Fe2CoPt (Pmm2)

The starting structure is that of CoFe (Pm-3m), with 1/2 of the Co replaced by Pt in one ordered arrangement.

How was it computed?
Structure relaxed by PBE in the program Quantum ESPRESSO. Relaxed separately: the machine-learned potential MACE-MPA-0.

Computing times, on virtual CPUs of a shared server
Method | k-points | One run
PBE (Quantum ESPRESSO) | 11×5×3 | 8.1 min on 16 CPUs
MACE-MPA-0 | n/a | under 1 s on 1 CPU
One run is the wall time to compute the 12-atom cell from scratch, at fixed geometry with those k-points, plus any analysis of its bands, orbitals and charges, which differs between methods.

The density of states is a broadened average over interpolated bands, and can be 20% or more from the value at the Fermi level itself. The spins were started parallel, and another order may lie lower. The k-mesh alone can make changes of about 3% in the density of states, so its trend here is hardly resolved.

Where are the atoms?
{"space_group": "Pmm2 (No. 25)", "abc_angstrom": [2.799, 5.709, 9.574], "angles": [90, 90, 90], "sites": [["Fe", "2g", 0, 0.2151, 0.0219], ["Fe", "2g", 0, 0.2922, 0.6553], ["Fe", "2g", 0, 0.2639, 0.3215], ["Co", "1c", 0.5, 0, 0.19], ["Co", "1d", 0.5, 0.5, 0.4762], ["Co", "1d", 0.5, 0.5, 0.1646], ["Pt", "1c", 0.5, 0, 0.8157], ["Pt", "1c", 0.5, 0, 0.4941], ["Pt", "1d", 0.5, 0.5, 0.8621]]}

What does the calculation predict?
Property | PBE | MACE-MPA-0
Formation energy (eV/atom) | −0.123 | −0.092
Spin moment per atom (μB) | 1.96 | n/a
Volume per atom (Å³) | 12.75 | 12.91
Bulk modulus (GPa) | n/a | 191
Density of states within 0.4 eV of E_F (states/eV per atom) | 0.69 | n/a

It has no band gap in PBE. The force field EAM disagrees on the volume per atom, giving 11.66 Å³.

What is known of its stability?
At 0 K, MACE-MPA-0 finds no imaginary vibration in a supercell of 24 atoms.